Relaxed structures from a DFT study of interstitial P in AlN (P63mc)

They can include metastable forms and reference structures, such as a clean host or a free molecule. Learned potentials proposed many of the starting structures, and made any amorphous part.

A periodic cell (Al78N78P, charge +5), relaxed in r2SCAN:
157
Lattice="10.8748 2.6908 4.9791 6.2141 5.3816 -9.9581 -1.5535 8.0724 9.9581" pbc="T T T"
Al 7.759 6.127 -7.22
N 4.658 6.274 -5.521
N 10.866 6.277 -5.519
N 7.806 6.236 -5.397
Al 4.7 4.493 -4.956
Al 12.442 7.185 -4.96
Al 6.209 7.169 -4.931
Al 9.336 7.174 -4.881
N 4.66 4.477 -3.064
N 15.569 7.205 -3.084
N 10.887 9.856 -3.073
N 14.028 9.86 -3.086
N 7.746 4.458 -3.025
N 6.205 7.176 -3.046
N 9.33 7.185 -2.99
N 12.445 7.184 -3.044
N 7.772 9.877 -3.03
Al 3.121 3.586 -2.529
Al 6.187 3.556 -2.474
Al 4.655 6.278 -2.48
Al 7.742 6.269 -2.484
Al 14.022 6.296 -2.506
Al 10.894 6.378 -2.452
Al 6.207 8.972 -2.465
Al 9.325 9.006 -2.455
Al 12.452 9 -2.488
Al 15.556 8.974 -2.433
Al 10.844 4.449 -0.673
N 3.078 3.559 -0.611
N 6.179 3.558 -0.58
N 4.641 6.263 -0.583
N 7.732 6.268 -0.597
N 14.027 6.29 -0.614
N 6.213 8.976 -0.569
N 9.305 9.01 -0.573
N 12.436 9 -0.592
N 4.674 11.693 -0.581
N 7.725 11.721 -0.56
N 10.859 11.656 -0.583
N 13.974 11.658 -0.567
N 1.37 1.068 -0.399
N 10.883 6.287 -0.389
Al 3.223 1.761 -0.145
Al 4.659 4.485 0.006
Al 7.714 4.485 -0.028
Al 3.117 7.19 -0.005
Al 6.185 7.18 0.003
Al 9.203 7.24 -0.045
Al 12.542 7.242 -0.045
Al 4.666 9.872 0.006
Al 7.743 9.899 0.025
Al 10.869 9.88 0.014
Al 13.993 9.881 0.03
Al 9.32 12.53 0.027
Al 12.408 12.537 0.022
Al 6.178 12.57 0.075
Al 1.206 2.476 1.033
N 2.951 1.803 1.825
N 1.496 4.313 1.807
Al 10.87 6.311 1.783
N 4.639 4.463 1.903
N 7.727 4.485 1.869
N 3.092 7.128 1.887
N 6.204 7.163 1.899
N 9.282 7.176 1.859
N 12.461 7.196 1.873
N 4.666 9.857 1.901
N 7.775 9.86 1.93
N 10.858 9.873 1.915
N 13.98 9.875 1.92
N 12.404 12.544 1.931
N 9.297 12.563 1.932
N 6.22 12.529 1.963
N 15.513 12.562 1.957
N 0.068 1.816 2.242
Al 9.189 3.509 2.335
N 10.89 4.48 2.299
Al 6.191 3.575 2.493
Al 1.565 6.212 2.456
Al 4.664 6.267 2.489
Al 7.747 6.276 2.481
Al 3.142 8.933 2.474
Al 6.218 8.955 2.49
Al 9.324 8.957 2.502
Al 12.421 9.012 2.459
Al 4.658 11.628 2.519
Al 7.78 11.628 2.546
Al 10.855 11.663 2.526
Al 13.966 11.661 2.522
Al 9.29 14.336 2.513
Al 12.395 14.324 2.506
Al 3.143 3.591 2.554
P 10.871 4.472 3.99
N 9.457 3.66 4.284
N 1.577 6.211 4.341
N 3.116 3.56 4.42
N 6.262 3.585 4.394
N 4.677 6.251 4.38
N 7.798 6.261 4.375
N 3.143 8.93 4.368
N 6.234 8.942 4.387
N 9.36 8.895 4.409
N 12.411 9.009 4.363
N 4.673 11.641 4.411
N 13.976 11.671 4.417
N 12.452 14.385 4.414
N -0.011 3.621 4.541
N 7.796 11.634 4.472
N 10.861 11.676 4.461
N 10.94 6.018 4.571
Al 12.465 7.271 4.818
Al 1.675 9.904 4.916
Al 4.688 4.479 4.997
Al 7.788 4.512 4.995
Al 3.124 7.136 4.961
Al 9.317 7.115 5.021
Al 6.22 7.156 4.977
Al 4.692 9.837 4.977
Al 7.783 9.809 4.984
Al 10.858 9.868 4.992
Al 9.32 12.559 5.041
Al 12.443 12.571 4.999
Al 14.023 15.248 4.999
Al 1.576 4.468 5.056
Al 6.217 12.498 5.06
N -0.011 7.124 6.831
N 1.592 9.874 6.836
N 3.093 7.149 6.859
N 6.209 7.147 6.875
N 9.306 7.157 6.905
N 4.668 9.846 6.873
N 7.76 9.826 6.882
N 10.881 9.823 6.907
N 12.452 12.555 6.914
N 9.338 12.553 7.171
Al 3.14 8.927 7.425
Al 1.552 6.284 7.501
Al 4.654 6.268 7.473
Al 7.744 6.269 7.497
Al 6.199 8.928 7.472
Al 9.295 8.945 7.474
Al 7.673 11.577 7.463
Al 10.978 11.593 7.471
Al 10.743 6.324 7.702
N 3.134 8.922 9.33
N 6.198 8.942 9.373
N 9.3 8.937 9.361
N 7.72 11.617 9.395
N 10.899 11.631 9.544
Al 10.883 9.717 9.906
Al 7.747 9.808 9.948
Al 9.278 7.173 10.042
Al 4.669 9.845 9.964
Al 10.913 11.623 11.744
N 7.747 9.823 11.844
N 4.615 9.851 11.872
Al 9.314 8.958 12.468

A periodic cell (Al78N78P, atomic moments summing to 0.6 μB), relaxed in r2SCAN:
157
Lattice="10.8748 2.6908 4.9791 6.2141 5.3816 -9.9581 -1.5535 8.0724 9.9581" pbc="T T T"
Al 7.785 6.283 -7.469
N 4.732 6.243 -5.693
N 7.787 6.275 -5.573
N 10.875 6.278 -5.58
Al 4.682 4.489 -4.974
Al 6.231 7.164 -4.979
Al 9.332 7.175 -4.978
Al 12.417 7.18 -4.999
N 4.761 4.349 -3.07
N 7.801 4.47 -3.065
N 15.546 7.144 -3.11
N 6.398 7.164 -3.073
N 9.393 7.184 -3.081
N 12.44 7.158 -3.114
N 7.747 9.874 -3.088
N 10.83 9.898 -3.132
N 13.979 9.868 -2.996
Al 12.334 8.941 -2.601
Al 15.611 8.926 -2.578
Al 6.287 3.497 -2.477
Al 3.124 3.604 -2.477
Al 7.896 6.265 -2.47
Al 10.912 6.275 -2.473
Al 13.987 6.299 -2.468
Al 6.209 8.955 -2.481
Al 9.303 8.979 -2.506
Al 5.063 6.057 -2.387
N 12.326 8.95 -0.737
Al 13.94 9.891 -0.657
N 13.952 11.759 -0.739
N 1.567 0.905 -0.603
N 3.105 3.597 -0.575
N 6.228 3.586 -0.579
N 4.715 6.256 -0.567
N 7.791 6.276 -0.572
N 10.889 6.285 -0.569
N 13.983 6.315 -0.568
N 6.205 8.974 -0.581
N 9.299 8.97 -0.607
N 4.687 11.692 -0.596
N 7.773 11.667 -0.596
N 10.872 11.666 -0.606
Al 3.044 7.218 -0.219
Al 3.115 1.798 -0.005
Al 4.662 4.474 0.031
Al 7.776 4.484 0.018
Al 10.876 4.492 0.018
Al 6.235 7.189 0.031
Al 9.333 7.186 0.012
Al 12.432 7.225 0.013
Al 7.76 9.875 -0.009
Al 10.852 9.87 -0.023
Al 6.231 12.576 -0.002
Al 9.324 12.56 0
Al 1.529 4.431 0.068
Al 4.697 9.922 0.062
P 14.326 9.676 1.491
N 3.091 7.189 1.812
N 0.03 1.803 1.868
N 3.114 1.794 1.893
N 6.19 1.831 1.903
N 1.547 4.455 1.949
N 4.651 4.488 1.918
N 7.766 4.489 1.919
N 10.87 4.483 1.914
N 6.221 7.184 1.919
N 9.314 7.179 1.916
N 12.419 7.209 1.927
N 4.677 9.886 1.941
N 7.734 9.882 1.888
N 10.779 9.864 1.874
N 6.221 12.569 1.897
N 9.326 12.558 1.9
N 12.384 12.646 1.874
N 15.503 12.556 1.927
Al 1.559 6.287 2.442
Al 4.624 6.306 2.44
Al 3.098 8.968 2.442
Al 3.103 3.579 2.502
Al 6.203 3.611 2.505
Al 9.318 3.595 2.507
Al 7.763 6.278 2.506
Al 10.868 6.268 2.492
Al 6.207 8.979 2.501
Al 9.254 8.981 2.486
Al 4.677 11.667 2.505
Al 7.77 11.668 2.491
Al 10.89 11.654 2.495
Al 9.319 14.349 2.484
Al 12.395 14.41 2.483
Al 12.154 8.915 2.692
Al 13.894 11.931 2.691
N 13.466 10.167 2.797
N 4.636 6.298 4.346
N -0.031 3.578 4.407
N 3.092 3.581 4.392
N 6.205 3.609 4.415
N 9.313 3.587 4.416
N 1.548 6.28 4.365
N 7.764 6.277 4.415
N 10.863 6.257 4.381
N 3.095 8.979 4.366
N 6.211 8.976 4.386
N 9.285 8.982 4.384
N 4.676 11.661 4.395
N 7.773 11.661 4.393
N 10.88 11.661 4.406
N 12.409 14.379 4.376
N 12.272 8.879 4.566
N 13.984 11.848 4.563
Al 4.626 4.515 4.941
Al 6.185 7.185 4.939
Al 1.534 4.49 4.966
Al 7.765 4.488 4.999
Al 10.887 4.48 4.96
Al 3.088 7.189 4.957
Al 9.334 7.191 4.958
Al 1.555 9.885 4.975
Al 4.652 9.861 4.961
Al 7.749 9.87 4.989
Al 6.225 12.558 4.985
Al 9.321 12.561 4.983
Al 13.984 15.229 4.961
Al 10.808 9.88 5.058
Al 12.387 12.614 5.056
N 6.181 7.185 6.825
N 9.348 7.196 6.845
N 0.006 7.183 6.869
N 3.092 7.184 6.862
N 4.677 9.819 6.863
N 1.554 9.883 6.878
N 7.769 9.857 6.889
N 10.843 9.889 6.936
N 9.324 12.561 6.888
N 12.395 12.585 6.935
Al 4.643 6.292 7.448
Al 7.761 6.37 7.356
Al 1.551 6.283 7.461
Al 10.865 6.271 7.485
Al 0.011 8.975 7.458
Al 3.104 8.971 7.46
Al 6.217 8.954 7.463
Al 9.317 8.968 7.5
Al 7.791 11.647 7.484
Al 10.865 11.673 7.51
N 3.111 8.973 9.364
N 6.208 8.989 9.361
N 9.313 8.961 9.395
N 7.775 11.662 9.382
N 10.87 11.672 9.398
Al 6.206 7.194 9.939
Al 10.877 9.865 9.948
Al 9.28 7.155 9.971
Al 4.658 9.871 9.964
Al 7.765 9.869 9.968
N 7.766 9.88 11.872
Al 9.338 8.992 12.446

A periodic cell (Al78N78P, charge +2, atomic moments summing to 0.6 μB), relaxed in r2SCAN:
157
Lattice="10.8748 2.6908 4.9791 6.2141 5.3816 -9.9581 -1.5535 8.0724 9.9581" pbc="T T T"
Al 7.578 6.182 -7.701
Al 9.034 7.357 -6.018
N 7.549 6.241 -5.836
N 4.618 6.275 -5.558
N 10.851 6.328 -5.503
Al 4.673 4.484 -4.953
Al 7.785 4.513 -4.974
Al 6.157 7.181 -5.007
Al 12.474 7.215 -4.92
P 9.537 6.249 -4.219
N 6.254 7.161 -3.097
N 15.555 7.176 -3.06
N 7.793 9.83 -3.093
N 10.87 9.852 -3.085
N 13.953 9.868 -3.065
N 4.663 4.485 -3.045
N 7.75 4.475 -3.035
N 12.462 7.164 -3.027
N 9.475 7.106 -2.818
Al 6.203 3.566 -2.466
Al 4.661 6.288 -2.489
Al 6.223 8.961 -2.487
Al 12.424 8.973 -2.454
Al 15.498 8.974 -2.481
Al 3.119 3.587 -2.44
Al 7.689 6.222 -2.363
Al 14.032 6.27 -2.446
Al 9.346 9.004 -2.445
Al 11.082 6.204 -2.238
N 6.226 3.583 -0.57
N 4.673 6.301 -0.594
N 6.22 8.965 -0.588
N 9.326 8.955 -0.567
N 12.416 8.96 -0.558
N 4.645 11.643 -0.594
N 7.781 11.634 -0.592
N 10.875 11.649 -0.575
N 13.975 11.662 -0.579
N 1.55 0.891 -0.511
N 3.112 3.595 -0.519
N 7.768 6.276 -0.52
N 13.993 6.273 -0.548
N 10.923 6.256 -0.423
Al 3.101 1.802 0.02
Al 4.696 4.516 -0.021
Al 7.773 4.472 0.049
Al 3.113 7.185 0.014
Al 6.21 7.191 0.042
Al 7.769 9.849 0.02
Al 4.662 9.858 0.014
Al 10.873 9.862 0.033
Al 13.963 9.876 0.016
Al 6.212 12.501 -0.037
Al 9.322 12.533 0.006
Al 12.427 12.554 0.016
Al 10.889 4.445 0.093
Al 9.333 7.173 0.056
Al 12.476 7.19 0.093
N -0.09 1.832 1.825
N 6.21 12.48 1.845
N 1.498 4.536 1.854
N 4.718 4.542 1.866
N 7.771 4.483 1.932
N 3.108 7.174 1.917
N 6.226 7.191 1.926
N 9.322 7.177 1.934
N 4.664 9.851 1.915
N 7.775 9.853 1.911
N 10.874 9.865 1.924
N 13.987 9.875 1.911
N 9.319 12.547 1.922
N 15.547 12.543 1.9
N 12.425 12.557 1.919
N 3.07 1.827 2.038
N 10.881 4.462 1.976
N 12.451 7.184 1.971
Al 3.112 3.811 2.323
Al 9.374 14.317 2.426
Al 6.221 3.601 2.509
Al 9.31 3.569 2.516
Al 1.539 6.308 2.506
Al 4.678 6.319 2.513
Al 7.77 6.281 2.516
Al 10.875 6.282 2.5
Al 3.12 8.965 2.52
Al 6.221 8.974 2.518
Al 9.323 8.967 2.52
Al 12.437 8.989 2.514
Al 4.661 11.631 2.515
Al 7.763 11.633 2.492
Al 10.887 11.649 2.509
Al 13.987 11.664 2.504
Al 12.438 14.343 2.514
N 3.079 3.731 4.234
N -0.003 3.59 4.372
N 6.195 3.589 4.406
N 9.287 3.571 4.399
N 1.543 6.301 4.407
N 4.66 6.289 4.406
N 7.76 6.28 4.41
N 10.858 6.295 4.384
N 3.109 8.974 4.42
N 6.21 8.97 4.415
N 9.319 8.979 4.415
N 12.433 8.995 4.4
N 7.767 11.637 4.384
N 4.674 11.658 4.417
N 10.883 11.661 4.411
N 13.981 11.665 4.404
N 12.413 14.349 4.417
Al 10.82 4.505 4.93
Al 12.395 7.204 4.946
Al 1.53 4.513 4.967
Al 4.647 4.498 4.972
Al 7.754 4.494 4.997
Al 3.107 7.184 5.001
Al 6.211 7.179 5.001
Al 9.306 7.184 4.991
Al 1.566 9.864 5.033
Al 4.663 9.866 5.01
Al 7.756 9.853 5.003
Al 10.877 9.861 5.001
Al 9.327 12.445 5.033
Al 12.438 12.555 5.011
Al 13.986 15.24 4.995
N 0.005 7.163 6.918
N 3.107 7.17 6.904
N 6.206 7.176 6.897
N 9.297 7.193 6.889
N 1.555 9.864 6.941
N 4.651 9.854 6.913
N 7.762 9.878 6.904
N 10.866 9.877 6.897
N 12.443 12.556 6.912
N 9.369 12.542 6.963
Al 10.844 6.296 7.445
Al 1.564 6.257 7.472
Al 4.663 6.275 7.48
Al 7.756 6.283 7.481
Al 0.009 8.954 7.521
Al 3.107 8.957 7.508
Al 6.212 8.965 7.489
Al 9.314 8.977 7.49
Al 7.764 11.648 7.527
Al 10.926 11.633 7.532
N 3.096 8.969 9.436
N 6.211 8.966 9.389
N 9.322 8.974 9.39
N 7.777 11.662 9.416
N 10.888 11.659 9.424
Al 9.314 7.176 9.96
Al 4.673 9.868 9.973
Al 7.765 9.855 9.982
Al 10.871 9.866 9.995
N 4.663 9.872 11.886
N 7.764 9.855 11.875
Al 9.316 8.952 12.453

A periodic cell (Al78N78P, charge +4, atomic moments summing to 0.7 μB), relaxed in r2SCAN:
157
Lattice="10.8748 2.6908 4.9791 6.2141 5.3816 -9.9581 -1.5535 8.0724 9.9581" pbc="T T T"
P 6.803 5.713 -8.923
Al 8.002 6.414 -7.077
N 4.664 6.276 -5.523
N 10.886 6.269 -5.519
N 7.814 6.296 -5.319
Al 12.443 7.178 -4.956
Al 4.666 4.493 -4.92
Al 7.77 4.458 -4.872
Al 6.195 7.172 -4.887
Al 9.402 7.203 -4.836
N 12.432 7.176 -3.055
N 15.538 7.171 -3.078
N 7.777 9.807 -3.111
N 10.885 9.873 -3.074
N 14.016 9.851 -3.091
N 4.658 4.479 -3.042
N 7.77 4.461 -3.003
N 6.202 7.167 -3.022
N 9.353 7.173 -2.981
Al 3.11 3.594 -2.466
Al 6.204 3.57 -2.458
Al 4.65 6.273 -2.451
Al 7.768 6.274 -2.467
Al 13.963 6.273 -2.487
Al 6.214 8.953 -2.47
Al 9.348 8.97 -2.459
Al 12.43 8.978 -2.486
Al 10.896 6.278 -2.437
Al 15.466 8.929 -2.399
Al 6.251 12.479 -0.919
N 4.634 11.635 -0.696
N 7.827 11.64 -0.688
N 3.083 3.554 -0.571
N 6.185 3.568 -0.573
N 4.645 6.273 -0.564
N 7.755 6.286 -0.578
N 14 6.304 -0.598
N 6.212 8.987 -0.584
N 9.316 8.998 -0.576
N 12.43 8.984 -0.592
N 13.971 11.64 -0.603
N 10.873 11.664 -0.589
N 10.879 6.296 -0.528
N 1.456 0.838 -0.306
Al 1.555 4.489 -0.002
Al 4.649 4.483 0.011
Al 7.712 4.496 -0.017
Al 10.774 4.537 -0.013
Al 3.103 7.176 0.019
Al 6.199 7.185 0.004
Al 9.286 7.215 -0.016
Al 12.453 7.21 -0.005
Al 4.663 9.865 0.002
Al 7.76 9.879 -0.001
Al 10.875 9.877 0.012
Al 13.968 9.868 0.033
Al 12.423 12.542 0.006
Al 9.33 12.555 0.002
Al 3.151 1.813 0.085
N 1.563 4.454 1.9
N 4.663 4.496 1.904
N 7.723 4.507 1.87
N 3.106 7.17 1.918
N 6.211 7.205 1.899
N 9.275 7.233 1.875
N 12.466 7.208 1.883
N 4.663 9.901 1.899
N 7.736 9.931 1.896
N 10.867 9.872 1.914
N 13.979 9.86 1.922
N 12.42 12.539 1.913
N 15.531 12.496 1.862
N 9.304 12.573 1.905
N 0.131 1.597 2.006
N 3.161 1.815 1.973
N 10.85 4.506 2.049
N 6.114 12.765 2.017
Al 9.178 3.515 2.378
Al 10.865 6.467 2.386
Al 3.146 3.622 2.521
Al 6.195 3.592 2.498
Al 1.568 6.26 2.493
Al 4.676 6.288 2.484
Al 7.749 6.297 2.479
Al 3.119 8.96 2.479
Al 6.212 8.985 2.496
Al 9.296 9.019 2.498
Al 12.428 8.996 2.512
Al 13.967 11.635 2.51
Al 7.78 11.689 2.5
Al 10.865 11.655 2.513
Al 9.373 14.35 2.541
Al 12.397 14.316 2.499
Al 4.596 11.619 2.588
Al 10.826 4.555 4.062
N 0.011 3.53 4.347
N 9.291 3.569 4.283
N 10.878 6.344 4.295
N 3.135 3.567 4.41
N 6.226 3.581 4.398
N 1.574 6.242 4.415
N 4.683 6.273 4.376
N 7.78 6.273 4.375
N 3.141 8.965 4.371
N 6.224 8.976 4.393
N 9.316 8.985 4.404
N 12.421 8.972 4.415
N 4.664 11.664 4.444
N 7.749 11.687 4.397
N 10.862 11.661 4.423
N 13.977 11.666 4.415
N 12.433 14.341 4.406
Al 1.669 9.923 4.937
Al 13.982 15.242 4.949
Al 1.569 4.423 4.962
Al 4.683 4.494 4.988
Al 7.772 4.489 4.966
Al 3.151 7.172 4.95
Al 6.229 7.174 4.968
Al 9.313 7.182 4.957
Al 4.684 9.852 5.009
Al 7.766 9.872 4.994
Al 10.872 9.869 5.007
Al 12.419 12.548 5.006
Al 9.323 12.552 5.032
N 3.155 7.188 6.841
N 9.35 7.128 6.86
N 6.24 7.168 6.865
N 1.595 9.887 6.853
N 4.661 9.856 6.895
N 7.778 9.854 6.903
N 10.878 9.861 6.943
N 12.411 12.543 6.937
N 0.007 7.132 7.019
N 9.331 12.541 6.964
Al 1.714 6.183 7.365
Al 10.898 6.264 7.438
Al 4.699 6.282 7.47
Al 7.771 6.264 7.46
Al 9.321 8.933 7.463
Al 3.122 8.963 7.481
Al 6.211 8.952 7.465
Al 7.762 11.638 7.509
Al 10.873 11.641 7.518
N 6.187 8.946 9.357
N 9.312 8.923 9.385
N 3.07 8.963 9.379
N 7.744 11.648 9.419
N 10.861 11.639 9.65
Al 9.314 7.106 9.929
Al 10.877 9.734 9.925
Al 7.729 9.825 9.913
Al 4.652 9.853 9.968
Al 10.91 11.672 11.718
N 7.721 9.828 11.798
N 4.667 9.867 11.87
Al 9.193 8.87 12.337

A periodic cell (Al32N32P, charge +1), relaxed in r2SCAN:
65
Lattice="7.7677 2.6908 -4.9791 -1.5535 8.0724 -4.9791 7.7677 2.6908 4.9791" pbc="T T T"
N 4.622 9.869 -8.07
N 7.764 9.869 -8.052
Al 3.072 8.983 -7.438
Al 6.222 9.007 -7.407
N 4.633 6.355 -5.616
N 7.769 6.365 -5.636
N 9.313 8.987 -5.577
N 6.202 8.922 -5.475
N 3.112 8.972 -5.533
N 10.854 11.652 -5.529
Al 7.926 4.578 -5.218
Al 6.212 7.141 -4.96
Al 0.008 7.173 -4.958
Al 3.07 7.18 -4.965
Al 9.311 7.209 -4.986
Al 7.762 9.861 -4.96
Al 10.85 9.862 -4.967
Al 12.426 12.497 -5.045
Al 4.646 9.676 -4.733
Al 6.151 3.942 -3.489
N 7.926 4.654 -3.389
N 4.473 4.617 -3.299
N 1.525 4.5 -3.101
N 10.847 4.473 -3.065
N 3.078 7.204 -3.07
N 6.196 7.151 -3.058
N 9.311 7.219 -3.093
N 7.756 9.859 -3.071
N 10.853 9.897 -3.078
N 13.958 9.904 -3.091
N 12.395 7.193 -2.991
N 4.642 9.815 -2.882
Al 3.09 3.622 -2.513
Al 9.23 3.591 -2.476
Al -0.023 3.663 -2.505
Al 1.54 6.289 -2.493
Al 4.614 6.295 -2.493
Al 7.78 6.289 -2.519
Al 10.811 6.259 -2.517
Al 9.318 8.983 -2.483
Al 12.41 9.028 -2.506
Al 6.243 8.936 -2.441
Al 3.037 8.953 -2.426
P 6.757 3.14 -1.694
N 1.625 0.856 -0.647
N 3.104 3.595 -0.594
N 4.644 6.245 -0.581
N 7.734 6.222 -0.59
N 10.783 6.249 -0.646
N 6.233 8.952 -0.561
N 9.311 8.955 -0.588
N 9.334 3.607 -0.518
N 13.953 6.331 -0.46
Al 12.222 7.276 -0.198
N 6.183 3.449 -0.141
Al 3.11 1.793 0.021
Al 10.879 4.499 0.023
Al 6.195 7.158 0.003
Al 9.278 7.171 -0.009
Al 4.601 4.488 0.08
Al 7.842 4.51 0.166
N 10.879 4.52 1.909
N 7.766 4.504 2.036
Al 6.187 3.58 2.515
Al 9.367 3.567 2.475

A periodic cell (Al32N32P, charge +1), relaxed in r2SCAN:
65
Lattice="7.7677 2.6908 -4.9791 -1.5535 8.0724 -4.9791 7.7677 2.6908 4.9791" pbc="T T T"
N 4.678 9.839 -8.056
N 7.672 9.844 -8.061
Al 6.156 8.929 -7.45
N 4.709 6.227 -5.679
Al 3.052 7.182 -5.728
N 3.069 9.04 -5.7
N 7.771 6.236 -5.583
N 6.161 8.937 -5.552
N 9.176 8.894 -5.371
N 10.847 11.788 -5.37
Al 10.82 9.874 -5.2
Al 7.762 4.465 -4.962
Al 6.228 7.138 -4.996
Al 4.604 9.827 -4.982
Al 9.299 7.1 -4.937
Al 7.661 9.881 -4.92
Al 12.462 12.58 -4.937
P 3.436 6.963 -3.507
N 4.728 4.349 -3.079
N 1.554 4.538 -3.059
N 7.765 4.464 -3.059
N 10.827 4.544 -3.081
N 9.335 7.14 -3.078
N 12.434 7.124 -3.084
N 6.349 7.151 -3.079
N 4.595 9.804 -3.059
N 7.677 9.892 -3.06
N 14.01 9.852 -3.083
N 10.853 9.855 -2.971
Al 9.217 8.932 -2.635
Al 12.48 8.916 -2.593
Al 10.835 11.734 -2.634
Al 6.272 3.497 -2.457
Al 3.103 3.599 -2.466
Al 9.323 3.563 -2.489
Al 7.857 6.239 -2.457
Al 10.861 6.315 -2.471
Al 6.183 8.932 -2.466
Al 5.046 6.036 -2.371
Al 1.248 6.207 -2.269
Al 2.997 9.235 -2.267
N 2.645 7.418 -2.197
N 9.218 8.933 -0.724
N 1.543 0.881 -0.557
N 3.094 3.59 -0.586
N 6.216 3.558 -0.567
N 9.308 3.573 -0.592
N 7.775 6.257 -0.567
N 10.855 6.307 -0.572
N 13.999 6.262 -0.603
N 6.185 8.945 -0.586
N 4.7 6.233 -0.542
Al 3.095 1.79 -0.007
Al 4.652 4.43 0.023
Al 7.759 4.467 0.009
Al 12.447 7.147 -0.018
Al 6.237 7.176 0.023
Al 9.306 7.212 -0.003
Al 7.744 9.845 -0.008
Al 10.789 4.535 0.06
N 7.757 4.467 1.898
N 10.788 4.517 1.92
Al 6.226 3.571 2.489
Al 9.287 3.584 2.532
Al 7.768 6.24 2.488

A periodic cell (Al32N32P, charge +3), relaxed in r2SCAN:
65
Lattice="7.7677 2.6908 -4.9791 -1.5535 8.0724 -4.9791 7.7677 2.6908 4.9791" pbc="T T T"
N 4.603 9.837 -8.186
N 7.797 9.842 -8.149
Al 6.188 9.124 -7.391
Al 7.761 4.552 -5.61
N 4.652 6.316 -5.58
N 3.162 9.011 -5.599
N 9.291 8.997 -5.553
N 10.763 11.643 -5.594
N 7.777 6.354 -5.505
N 6.21 8.919 -5.445
Al 12.37 12.425 -5.074
Al 3.113 7.213 -4.98
Al 10.844 9.863 -4.967
Al 6.195 7.145 -4.898
Al 9.34 7.211 -4.94
Al 4.676 9.817 -4.866
Al 7.757 9.803 -4.87
Al 6.134 3.591 -3.36
Al 9.383 3.595 -3.346
N 10.916 4.539 -3.162
N 1.56 4.521 -3.053
N 4.602 4.533 -3.149
N 3.109 7.194 -3.085
N 9.299 7.164 -3.054
N 12.429 7.203 -3.054
N 10.86 9.877 -3.082
N 6.22 7.138 -3.02
N 4.636 9.864 -2.985
N 7.771 9.859 -2.991
N 13.959 9.969 -3.029
N 7.758 4.438 -2.78
Al 3.106 3.623 -2.493
Al 1.562 6.322 -2.479
Al 4.648 6.291 -2.466
Al 10.848 6.29 -2.502
Al 6.206 8.933 -2.484
Al 3.054 8.953 -2.488
Al 9.352 8.953 -2.477
Al 12.426 9.031 -2.485
Al 10.88 11.668 -2.521
Al -0.019 3.827 -2.387
Al 7.763 6.318 -2.367
P 7.742 3.344 -1.424
N 3.154 3.657 -0.604
N 4.657 6.305 -0.567
N 10.814 6.266 -0.611
N 6.192 8.963 -0.621
N 9.361 8.977 -0.603
N 7.753 6.34 -0.453
N 1.591 0.91 -0.417
N 9.078 3.637 -0.371
N 13.931 6.285 -0.417
N 6.425 3.658 -0.348
Al 3.245 1.898 -0.072
Al 12.27 7.263 -0.065
Al 7.77 9.74 -0.067
Al 4.696 4.541 0.007
Al 10.81 4.5 -0.01
Al 9.326 7.225 0.038
Al 6.176 7.225 0.059
Al 7.764 4.744 0.468
N 10.845 4.5 1.912
N 7.756 4.536 2.32
Al 9.409 3.538 2.56
Al 6.104 3.551 2.559
